Tetragonal Ca4GaSb from first principles

The starting structure is a calculated one from the Alexandria database (agm003756721).

We optimised the atoms and lattice with plane-wave PBEsol in our DFT code, keeping the symmetry. We then ran the hybrid HSE06 (our DFT code) on the result. For comparison we relaxed it with the machine-learned potential PET-MAD-S 1.6 and r2SCAN (our DFT code).

Computing times, on virtual CPUs of a shared AMD EPYC server
Method | k-points | One run
PBEsol (our DFT code) | 7×7×5 | 24 s on 1 CPU
r2SCAN (our DFT code) | 7×7×5 | 34 s on 1 CPU
v2-sregTM (VASP) | 7×7×5 | not given
HSE06 (our DFT code) | 6×6×4 | 42 s on 4 CPUs
PET-MAD-S 1.6 | n/a | under 1 s on 1 CPU
One run is the wall time to compute the 6-atom cell from scratch, at fixed geometry with those k-points, plus any analysis of its bands, orbitals and charges, which differs between methods.

HSE06 tends to make a metal's bands too wide and its moments too large, so a GGA is often nearer to measurement. The density of states is a broadened average over interpolated bands, and can be 20% or more from the value at the Fermi level itself.

The crystal is tetragonal (P4/mmm). Its primitive cell in POSCAR format:
Ca4GaSb
1.0
5.156 0 0
0 5.156 0
0 0 7.3632
Ca Ga Sb
4 1 1
Direct
0 0.5 0.2349
0 0.5 0.7651
0.5 0 0.2349
0.5 0 0.7651
0 0 0
0.5 0.5 0.5

Formation energy (eV/atom): PBEsol gives −0.596, PET-MAD-S 1.6 gives −0.729, r2SCAN gives −0.724
Volume per atom (Å³): PBEsol gives 32.62, PET-MAD-S 1.6 gives 33.79, r2SCAN gives 33.66
Bulk modulus (GPa): PBEsol gives 32, PET-MAD-S 1.6 gives 32
Density of states at E_F (states/eV per atom): PBEsol gives 0.42, HSE06 gives 0.20, r2SCAN gives 0.27
Shear modulus (GPa): PBEsol gives 19, PET-MAD-S 1.6 gives 17
Debye temperature from elasticity (K): PBEsol gives 263, PET-MAD-S 1.6 gives 249
Highest phonon at Γ (cm⁻¹): PBEsol gives 209, PET-MAD-S 1.6 gives 206

It has no band gap in PBEsol, and the states at the Fermi level are mainly Ga p and Ca d. It has none in HSE06 either.

At 0 K, PBEsol finds no imaginary vibration in a supercell of 48 atoms.